Tetragonal Mn5Fe2Pd7 from first principles

Mn5Fe2Pd7 was derived from Mn5Fe2Ni7 (P4/mmm; itself made from NiMn by substitution) by replacing Ni by Pd.

How was it computed?
The geometry is from PBEsol (420 eV cutoff) under symmetry constraints. Values from the machine-learned potential PET-OMat-S and r2SCAN follow a separate relaxation.

Computing times, on virtual CPUs of a shared AMD EPYC server
Method | k-points | One run
PBEsol | 11×11×2 | 80 s on 2 CPUs
r2SCAN | 11×11×2 | 2 min on 2 CPUs
HSE06 | 10×10×2 | 64 s on 16 CPUs
PET-OMat-S | n/a | under 1 s on 1 CPU
One run is the wall time to compute the 14-atom cell from scratch, at fixed geometry with those k-points, plus any analysis of its bands, orbitals and charges, which differs between methods.

A machine-learned potential finds that this structure, once disturbed, distorts and gains at least 13 meV per atom. PBEsol: This metal's phonons change too much with the k-mesh or smearing to give. The formation energy's elemental references include antiferromagnetic fcc Mn. The density of states is a broadened average over interpolated bands, and can be 20% or more from the value at the Fermi level itself. Bulk Mn5Fe2Pd7 was computed with parallel spins. At its relaxed geometry under PBEsol, the lower of two antiparallel starts ends about 60 meV per magnetic atom lower, so the moment, gap and stability given are not the ground state's.

Where are the atoms?
data_Mn5Fe2Pd7
_symmetry_space_group_name_H-M 'P4/mmm'
_symmetry_Int_Tables_number 123
_cell_length_a 3.151
_cell_length_b 3.151
_cell_length_c 19.975
_cell_angle_alpha 90
_cell_angle_beta 90
_cell_angle_gamma 90
loop_
_atom_site_label
_atom_site_fract_x
_atom_site_fract_y
_atom_site_fract_z
Mn1 0 0 0.2932
Mn2 0 0 0.1466
Mn3 0 0 0
Fe1 0 0 0.4365
Pd1 0.5 0.5 0.2193
Pd2 0.5 0.5 0.0732
Pd3 0.5 0.5 0.3642
Pd4 0.5 0.5 0.5

What is known of its stability?
At 0 K, PBEsol finds it unstable against strain.

What does the calculation predict?
Property | PBEsol | PET-OMat-S | r2SCAN
Formation energy (eV/atom) | −0.025 | −0.143 | −0.347
Spin moment per atom (μB) | 2.03 | n/a | 2.14
Volume per atom (Å³) | 14.16 | 14.89 | 14.77
Density of states within 0.4 eV of E_F (states/eV per atom) | 0.69 | n/a | 0.52

It has no band gap in PBEsol.